Tetragonal NbZn2In from first principles

This crystal was modelled from NbZn2Al (P4/mmm) by replacing Al by In.

Method
We optimised the atoms and lattice with plane-wave PBEsol in VASP, keeping the symmetry. For comparison we relaxed it with the machine-learned potential PET-MAD-S 1.6 and MS-B86bl (VASP).

Computing times, on virtual CPUs of a shared Intel Xeon server
Method | k-points | One run
PBEsol (VASP) | 10×10×10 | not given
MS-B86bl (VASP) | 10×10×10 | not given
PET-MAD-S 1.6 | n/a | under 1 s on 1 CPU
PBEsol+DMFT (w2dynamics) | 16×14×14 | 6.9 min on 8 CPUs
One run is the wall time to compute the 4-atom cell from scratch, at fixed geometry with those k-points, plus any analysis of its bands, orbitals and charges, which differs between methods. DMFT's k-points and times are for primitive cells, which can have fewer atoms, and one run covers its bands and all the iterations of its loop.

The Fermi velocity is from interpolated bands, which at times puts it 10 to 20% too low. MS-B86bl is a meta-GGA “made simple”, meant for molecules on metals. The density of states is a broadened average over interpolated bands, and can be 20% or more from the value at the Fermi level itself.

Properties
Property | PBEsol | PET-MAD-S 1.6 | MS-B86bl
Formation energy (eV/atom) | −0.112 | −0.164 | −0.124
Volume per atom (Å³) | 16.34 | 16.72 | 16.79
Bulk modulus (GPa) | 128 | 109 | n/a
Density of states at E_F (states/eV per atom) | 0.24 | n/a | 0.23
Shear modulus (GPa) | 76 | 57 | n/a
Debye temperature from elasticity (K) | 387 | 338 | n/a
Highest phonon at Γ (cm⁻¹) | 233 | 232 | n/a
Mean Fermi velocity (10⁵ m/s) | 6.7 | n/a | 7.0

It has no band gap in PBEsol, and the states at the Fermi level are mainly Nb d. Dynamical mean-field theory (PBEsol+DMFT in w2dynamics; U = 3 eV and J = 0.48 eV on Nb d) describes the paramagnet at 600 K. Such results depend on U and J. The paramagnet is a Fermi liquid. It has a mass enhancement of 1.1 and no large unscreened d moment.

Stability
At 0 K, PBEsol finds no imaginary vibration at the zone centre.

Structure
data_NbZn2In
_symmetry_space_group_name_H-M 'P4/mmm'
_symmetry_Int_Tables_number 123
_cell_length_a 4.05
_cell_length_b 4.05
_cell_length_c 3.986
_cell_angle_alpha 90
_cell_angle_beta 90
_cell_angle_gamma 90
loop_
_atom_site_label
_atom_site_fract_x
_atom_site_fract_y
_atom_site_fract_z
In1 0.5 0.5 0
Zn1 0 0.5 0.5
Nb1 0 0 0